Computed properties of Ga4Al3P3As4 (Imm2)

The starting structure is that of GaAs (F-43m), with 3/7 of the As replaced by P and 3/7 of the Ga replaced by Al in one ordered arrangement.

Method
Structure relaxed by r2SCAN in the program VASP. Also run on that structure: G0W0@r2SCAN (VASP). Relaxed separately: PBEsol (VASP).

Computing times, on virtual CPUs of a shared Intel Xeon server
Method | k-points | One run
r2SCAN (VASP) | 6×6×6 | 2.5 min on 8 CPUs
PBEsol (VASP) | 6×6×6 | 4 min on 4 CPUs
revTPSS (VASP) | 6×6×6 | 29 min on 2 CPUs
TM (VASP) | 6×6×6 | 10 min on 2 CPUs
HSE12 (VASP) | 4×4×4 | 24 min on 16 CPUs
HSE06 (VASP) | 4×4×4 | 26 min on 16 CPUs
G0W0@r2SCAN (VASP) | 3×3×3 | 16 min on 16 CPUs
One run is the wall time to compute the 14-atom cell from scratch, at fixed geometry with those k-points, plus any analysis of its bands, orbitals and charges, which differs between methods.

The G0W0@r2SCAN gap is rough, as its basis and k-mesh aren't fully converged. The formation energy's elemental references include orthorhombic P.

Properties
Band gap (eV): r2SCAN gives 1.63, G0W0@r2SCAN gives 1.98, PBEsol gives 1.20
Formation energy (eV/atom): r2SCAN gives −0.556, PBEsol gives −0.400
Volume per atom (Å³): r2SCAN gives 21.73, PBEsol gives 21.67
Harmonic-mean electron mass (m_e): r2SCAN gives 0.304, PBEsol gives 0.275

In r2SCAN the gap is direct. Local-orbital BLYP+D3(BJ) in the program SIESTA disagrees on the harmonic-mean electron mass, giving 0.154 m_e.

Stability
At 0 K, the machine-learned potential SevenNet-0 finds no imaginary vibration in a supercell of 56 atoms.

Structure
The crystal is orthorhombic, Imm2 (No. 44), with a = 3.948 Å, b = 3.949 Å, c = 39.025 Å. Its sites are Al 2a (0, 0, 0.5721), 2a (0, 0, 0.7143), 2a (0, 0, 0.2879); P 2b (1/2, 0, 0.1801), 2b (1/2, 0, 0.3221), 2b (0, 1/2, 0.3908); Ga 2a (0, 0, 0.9984), 2a (0, 0, 0.1457), 2a (0, 0, 0.8566), 2a (0, 0, 0.4250); As 2b (0, 1/2, 0.1088), 2b (0, 1/2, 0.2512), 2b (1/2, 0, 0.4617), 2b (1/2, 0, 0.0353).